Relaxed structures: TiAl

Hydrostatic pressure was applied to TiAl. The atoms and the lattice relaxed at each pressure.

TiAl (P-6m2), relaxed in RPBE (ABINIT):
{"group": "P-6m2", "cell": {"a": 2.908, "c": 4.672}, "sites": [["Al", "1a", 0, 0, 0], ["Ti", "1d", "1/3", "2/3", 0.5]]}

TiAl (P-6m2), relaxed in AM05 (SIESTA):
{"group": "P-6m2", "cell": {"a": 2.852, "c": 4.622}, "sites": [["Al", "1a", 0, 0, 0], ["Ti", "1d", "1/3", "2/3", 0.5]]}

TiAl (P-6m2), at 4 GPa, relaxed in PBEsol (VASP):
{"group": "P-6m2", "cell": {"a": 2.809, "c": 4.579}, "sites": [["Al", "1a", 0, 0, 0], ["Ti", "1d", "1/3", "2/3", 0.5]]}

TiAl (P-6m2), at 4 GPa, relaxed in RPBE (ABINIT):
{"group": "P-6m2", "cell": {"a": 2.868, "c": 4.629}, "sites": [["Al", "1a", 0, 0, 0], ["Ti", "1d", "1/3", "2/3", 0.5]]}

TiAl (P-6m2), at 4 GPa, relaxed in AM05 (SIESTA):
{"group": "P-6m2", "cell": {"a": 2.815, "c": 4.584}, "sites": [["Al", "1a", 0, 0, 0], ["Ti", "1d", "1/3", "2/3", 0.5]]}

TiAl (P-6m2), at 8 GPa, relaxed in PBEsol (VASP):
{"group": "P-6m2", "cell": {"a": 2.777, "c": 4.546}, "sites": [["Al", "1a", 0, 0, 0], ["Ti", "1d", "1/3", "2/3", 0.5]]}

TiAl (P-6m2), at 8 GPa, relaxed in RPBE (ABINIT):
{"group": "P-6m2", "cell": {"a": 2.831, "c": 4.593}, "sites": [["Al", "1a", 0, 0, 0], ["Ti", "1d", "1/3", "2/3", 0.5]]}

TiAl (P-6m2), at 8 GPa, relaxed in AM05 (SIESTA):
{"group": "P-6m2", "cell": {"a": 2.784, "c": 4.55}, "sites": [["Al", "1a", 0, 0, 0], ["Ti", "1d", "1/3", "2/3", 0.5]]}

TiAl (P-6m2), at 12 GPa, relaxed in PBEsol (VASP):
{"group": "P-6m2", "cell": {"a": 2.748, "c": 4.516}, "sites": [["Al", "1a", 0, 0, 0], ["Ti", "1d", "1/3", "2/3", 0.5]]}

TiAl (P-6m2), at 12 GPa, relaxed in RPBE (ABINIT):
{"group": "P-6m2", "cell": {"a": 2.8, "c": 4.56}, "sites": [["Al", "1a", 0, 0, 0], ["Ti", "1d", "1/3", "2/3", 0.5]]}

TiAl (P-6m2), at 12 GPa, relaxed in r2SCAN (VASP):
{"group": "P-6m2", "cell": {"a": 2.771, "c": 4.53}, "sites": [["Al", "1a", 0, 0, 0], ["Ti", "1d", "1/3", "2/3", 0.5]]}

TiAl (P-6m2), at 12 GPa, relaxed in AM05 (SIESTA):
{"group": "P-6m2", "cell": {"a": 2.754, "c": 4.519}, "sites": [["Al", "1a", 0, 0, 0], ["Ti", "1d", "1/3", "2/3", 0.5]]}
